Relaxed structures: Sc2BC2

In Sc2BC2, a fraction x of the Sc atoms was replaced by Zr. Every composition used one cell of 10 atoms with 4 of these sites, and the atoms and the lattice relaxed.

Sc2BC2 (Fmmm), relaxed in r2SCAN (VASP):
{"group": "Fmmm", "cell": {"a": 4.724, "b": 4.725, "c": 10.67}, "sites": [["B", "4a", 0, 0, 0], ["C", "8i", 0, 0, 0.1385], ["Sc", "8i", 0, 0, 0.3477]]}

Sc2BC2 (Fmmm), relaxed in PBEsol (VASP):
{"group": "Fmmm", "cell": {"a": 4.668, "b": 4.669, "c": 10.612}, "sites": [["B", "4a", 0, 0, 0], ["C", "8i", 0, 0, 0.1398], ["Sc", "8i", 0, 0, 0.3485]]}

ZrSc3B2C4 (Amm2), relaxed in PBEsol (VASP):
{"group": "Amm2", "cell": {"a": 4.672, "b": 4.671, "c": 10.609}, "sites": [["B", "2a", 0, 0, 0.0021], ["B", "2b", 0.5, 0, 0.4998], ["C", "2a", 0, 0, 0.1432], ["C", "2a", 0, 0, 0.8601], ["C", "2b", 0.5, 0, 0.3584], ["C", "2b", 0.5, 0, 0.6397], ["Sc", "2a", 0, 0, 0.6501], ["Sc", "2b", 0.5, 0, 0.1498], ["Sc", "2b", 0.5, 0, 0.8472], ["Zr", "2a", 0, 0, 0.3496]]}

ZrScBC2 (Cmcm), relaxed in PBEsol (VASP):
{"group": "Cmcm", "cell": {"a": 4.667, "b": 10.64, "c": 4.671}, "sites": [["B", "4c", 0, 0.2512, 0.75], ["C", "4c", 0, 0.1093, 0.75], ["C", "4c", 0, 0.3932, 0.75], ["Sc", "4c", 0, 0.0996, 0.25], ["Zr", "4c", 0, 0.3991, 0.25]]}

Zr3ScB2C4 (Amm2), relaxed in PBEsol (VASP):
{"group": "Amm2", "cell": {"a": 4.676, "b": 4.677, "c": 10.681}, "sites": [["B", "2a", 0, 0, 0.0001], ["B", "2b", 0.5, 0, 0.5013], ["C", "2a", 0, 0, 0.1426], ["C", "2a", 0, 0, 0.857], ["C", "2b", 0.5, 0, 0.3588], ["C", "2b", 0.5, 0, 0.6428], ["Sc", "2b", 0.5, 0, 0.1492], ["Zr", "2a", 0, 0, 0.3498], ["Zr", "2a", 0, 0, 0.6486], ["Zr", "2b", 0.5, 0, 0.8497]]}

Zr2BC2 (Fmmm), relaxed in r2SCAN (VASP):
{"group": "Fmmm", "cell": {"a": 4.729, "b": 4.731, "c": 10.78}, "sites": [["B", "4a", 0, 0, 0], ["C", "8i", 0, 0, 0.1417], ["Zr", "8i", 0, 0, 0.3502]]}

Zr2BC2 (started in Fmmm), relaxed in PBEsol (VASP):
{"group": "I4/mmm", "cell": {"a": 3.311, "c": 10.72}, "sites": [["B", "2a", 0, 0, 0], ["C", "4e", 0, 0, 0.1429], ["Zr", "4e", 0, 0, 0.3508]]}
